Zn8Pb (I4/mmm)

This crystal was derived from Al8Ge (I4/mmm) by replacing Ge by Pb, then replacing Al by Zn.

Structure relaxed by r2SCAN in our DFT code. Relaxed separately: the hybrid HSE06 (our DFT code), the machine-learned potential SevenNet-l3i5 and SOGGA (VASP).

Computing times, on virtual CPUs of a shared Intel Xeon server
Method | k-points | One run
r2SCAN (our DFT code) | 8×8×8 | 2.8 min on 1 CPU
SOGGA (VASP) | 8×8×8 | not given
r2SCAN+SOC (our DFT code) | 8×8×8 | 5.7 min on 2 CPUs
HSE06 (our DFT code) | 8×8×8 | 2.7 min on 12 CPUs
SevenNet-l3i5 | n/a | 1.5 s on 1 CPU
One run is the wall time to compute the 9-atom cell from scratch, at fixed geometry with those k-points, plus any analysis of its bands, orbitals and charges, which differs between methods.

A machine-learned potential finds that this structure, once disturbed, distorts and gains at least 23 meV per atom. HSE06 tends to make a metal's bands too wide and its moments too large, so a GGA is often nearer to measurement. SOGGA is a GGA for solids, which keeps the gradient expansion to second order. The density of states is a broadened average over interpolated bands, and can be 20% or more from the value at the Fermi level itself.

Property | r2SCAN | HSE06 | SevenNet-l3i5 | SOGGA
Formation energy (eV/atom) | 0.138 | 0.103 | 0.103 | 0.121
Volume per atom (Å³) | 16.50 | 17.29 | 17.25 | 15.95
Density of states at E_F (states/eV per atom) | 0.27 | 0.26 | n/a | 0.28

It has no band gap in r2SCAN, and the states at the Fermi level are mainly Zn p and Zn s. It has none in HSE06 either.

At 0 K, SevenNet-l3i5 finds it unstable against strain. In r2SCAN it is unstable against its elements.

The crystal is tetragonal (I4/mmm). Its primitive cell in fractional coordinates:
a, b, c = 6.395, 6.395, 6.395 Å; α, β, γ = 95.7°, 95.7°, 143.27°
Zn 0.3154 0.3154 0.6308
Zn 0.6846 0.6846 0.3692
Zn 0.3154 0.6846 0
Zn 0.6846 0.3154 0
Zn 0 0.3476 0.3476
Zn 0 0.6524 0.6524
Zn 0.3476 0 0.3476
Zn 0.6524 0 0.6524
Pb 0 0 0